Relaxed structures: InGaSSe

Sheets with different numbers of (0001) layers were taken from layered InGaSSe, stacked as in the bulk. Indices refer to the conventional cell of the ordered crystal (R3m). Each sheet stands free in vacuum, and its atoms and in-plane lattice relaxed.

A sheet of InGaSSe (R3m), 3 layers, relaxed in PBE+D3(BJ) (GPAW):
12
Lattice="3.8021 0 0 -1.901 3.2927 0 0 0 34.1522" pbc="T T F"
Se 0 0 6.49
In 0 2.195 7.902
Ga 0 2.195 10.519
S 0 0 11.532
Se 0 2.195 14.565
In 1.901 1.098 15.97
Ga 1.901 1.098 18.586
S 0 2.195 19.597
Se 1.901 1.098 22.632
In 0 0 24.038
Ga 0 0 26.656
S 1.901 1.098 27.672
